Relaxed structures: TiNb2CN2

The amount of Hf in TiNb2CN2 was varied, by putting it in place of one Nb atom (site 1 of 2) in cells of 30 and 12 atoms. In each cell the atoms and the lattice relaxed.

Hf substituting for Nb (site 1 of 2) in TiNb2CN2 (Imm2), 10% Hf, relaxed in PBEsol (VASP):
30
Lattice="4.6119 2.179 -4.6483 4.6119 2.179 4.6483 6.1472 -4.3538 0" pbc="T T T"
Ti 7.69 0.029 -4.613
C 9.213 -0.007 -3.167
Nb 9.272 -2.183 -3.083
C 6.152 0.016 -3.149
Nb 6.099 2.186 -3.077
Nb 4.597 0.02 -1.612
Nb 7.708 0.03 -1.606
Nb 10.76 0.003 -1.629
N 7.683 -2.174 -1.498
N 10.764 -2.164 -1.454
N 7.686 2.18 -1.504
Ti 9.217 -2.202 0.036
N 3.074 0.001 0.02
N 6.144 0 -0.035
N 9.221 0.004 -0.008
N 12.298 0.002 -0.008
Ti 6.148 -2.176 0.076
Ti 6.15 2.168 0.061
Ti 9.222 2.191 0.061
C 7.695 -2.167 1.482
Hf 10.76 0.003 1.549
C 4.608 2.164 1.5
C 7.686 2.18 1.483
Nb 4.661 -0.005 1.571
Nb 7.635 0.01 1.566
Nb 9.2 -2.203 3.043
Nb 6.163 2.16 3.036
N 6.144 -0.009 3.194
N 9.225 0.001 3.151
N 4.617 2.18 4.614

Hf substituting for Nb (site 1 of 2) in TiNb2CN2 (Imm2), 25% Hf, relaxed in PBEsol (VASP):
12
Lattice="3.0956 4.3816 0 3.0878 -4.376 0 1.5478 2.1908 -4.6405" pbc="T T T"
Ti 4.638 0.004 -4.586
Ti 4.641 4.383 -4.592
C 3.093 0.007 -3.149
Nb 3.094 2.192 -3.075
Hf 6.185 2.195 -3.097
C 3.094 4.378 -3.149
Nb 1.546 0.001 -1.586
Nb 4.638 0.004 -1.612
N 1.547 2.19 -1.493
N 4.64 2.194 -1.493
N 3.09 0.009 -0.006
N 3.097 4.375 -0.006
